Computed properties of Nb2MnPt9 (P4/mmm)

The starting structure is a calculated one from the Alexandria database (agm005842218).

We optimised the atoms and lattice with plane-wave PBEsol in our DFT code, keeping the symmetry. We then ran the hybrid HSE06 (our DFT code) on the result. For comparison we relaxed it with the machine-learned potential PET-OMat-S.

Computing times, on virtual CPUs of a shared AMD EPYC server
Method | k-points | One run
PBEsol (our DFT code) | 8×8×3 | 70 s on 1 CPU
OFR2 (VASP) | 8×8×3 | not given
r2SCAN (VASP) | 8×8×3 | not given
HSE06 (our DFT code) | 8×8×3 | 56 s on 16 CPUs
PET-OMat-S | n/a | under 1 s on 1 CPU
PBEsol+DMFT (w2dynamics) | 10×10×4 | not given
One run is the wall time to compute the 12-atom cell from scratch, at fixed geometry with those k-points, plus any analysis of its bands, orbitals and charges, which differs between methods. DMFT's k-points and times are for primitive cells, which can have fewer atoms, and one run covers its bands and all the iterations of its loop.

The formation energy's elemental references include antiferromagnetic fcc Mn. HSE06 tends to make a metal's bands too wide and its moments too large, so a GGA is often nearer to measurement. The density of states is a broadened average over interpolated bands, and can be 20% or more from the value at the Fermi level itself. Bulk Nb2MnPt9 was computed with parallel spins. At its relaxed geometry under PBEsol, the lower of two antiparallel starts ends within 15 meV per magnetic atom, so the true order is left open.

The crystal is tetragonal (P4/mmm). Its primitive cell in fractional coordinates:
a, b, c = 3.938, 3.938, 11.752 Å; α, β, γ = 90°, 90°, 90°
Mn 0 0 0
Nb 0 0 0.326
Nb 0 0 0.674
Pt 0.5 0.5 0
Pt 0 0.5 0.5
Pt 0.5 0 0.5
Pt 0.5 0.5 0.3344
Pt 0.5 0.5 0.6656
Pt 0 0.5 0.168
Pt 0 0.5 0.832
Pt 0.5 0 0.168
Pt 0.5 0 0.832

Property | PBEsol | HSE06 | PET-OMat-S
Formation energy (eV/atom) | −0.552 | n/a | −0.550
Spin moment per atom (μB) | 0.42 | 0.42 | n/a
Volume per atom (Å³) | 15.19 | n/a | 15.80
Bulk modulus (GPa) | n/a | n/a | 224
Density of states within 0.4 eV of E_F (states/eV per atom) | 0.58 | 0.30 | n/a
Highest phonon at Γ (cm⁻¹) | 223 | n/a | 213

It has no band gap in PBEsol, and the states at the Fermi level are mainly Pt d and Nb d. It has none in HSE06 either. Dynamical mean-field theory (PBEsol+DMFT in w2dynamics; U = 6 eV and J = 0.76 eV on Mn d; U = 3 eV and J = 0.48 eV on Nb d) describes the paramagnet at 600 K. Such results depend on U and J. The paramagnet is a metal whose carriers scatter off the localised d electrons of Mn, so no mass enhancement is given. It has unscreened d moments of up to 4.1 μB.

At 0 K, PBEsol finds no imaginary vibration at the zone centre.